Computed properties of CsGeBrCl2 (P4/mmm)

CsGeBrCl2 was derived from CsSnBrI2 (P4/mmm; itself made from CsSnI3 by substitution) by replacing I by Cl, then replacing Sn by Ge.

Method
Structure relaxed by PBEsol in the program VASP. Also run on that structure: r2SCAN (GPAW). Relaxed separately: the machine-learned potential PET-OMat-S and PBE (GPAW).

Computing times, on virtual CPUs of a shared server
Method | k-points | One run
PBEsol (VASP) | 5×5×4 | not given
PBE (GPAW) | 5×5×4 | 42 s on 2 CPUs
r2SCAN (GPAW) | 5×5×4 | 64 s on 2 CPUs
PET-OMat-S | n/a | under 1 s on 1 CPU
One run is the wall time to compute the 5-atom cell from scratch, at fixed geometry with those k-points, plus any analysis of its bands, orbitals and charges, which differs between methods.

A machine-learned potential finds that this structure, once disturbed, distorts and gains at least 33 meV per atom. The formation energy's elemental references include the Br2 molecule.

Structure
{"space_group": "P4/mmm (No. 123)", "abc_angstrom": [5.216, 5.216, 5.498], "angles": [90, 90, 90], "sites": [["Br", "1b", 0, 0, 0.5], ["Ge", "1a", 0, 0, 0], ["Cl", "2f", 0, 0.5, 0], ["Cs", "1d", 0.5, 0.5, 0.5]]}

Ge has 2 Br at 2.75 and 4 Cl at 2.61 Å.

Properties
Band gap (eV): PBEsol gives 0.31, r2SCAN gives 0.50, PBE gives 0.74
Formation energy (eV/atom): PBEsol gives −1.340, PET-OMat-S gives −1.410, PBE gives −1.322
Volume per atom (Å³): PBEsol gives 29.92, PET-OMat-S gives 32.21, PBE gives 32.01
Bulk modulus (GPa): PBEsol gives 29, PET-OMat-S gives 25
Harmonic-mean electron mass (m_e): PBEsol gives 0.070, PBE gives 0.138
Harmonic-mean hole mass (m_e): PBEsol gives 0.05, PBE gives 0.10

In PBEsol the gap is direct; the valence edge is mainly Ge s, Cl p and Br p; the conduction edge is mainly Ge p.

Stability
At 0 K, PBEsol finds it unstable, with imaginary vibration at the zone centre (down to 106i cm⁻¹).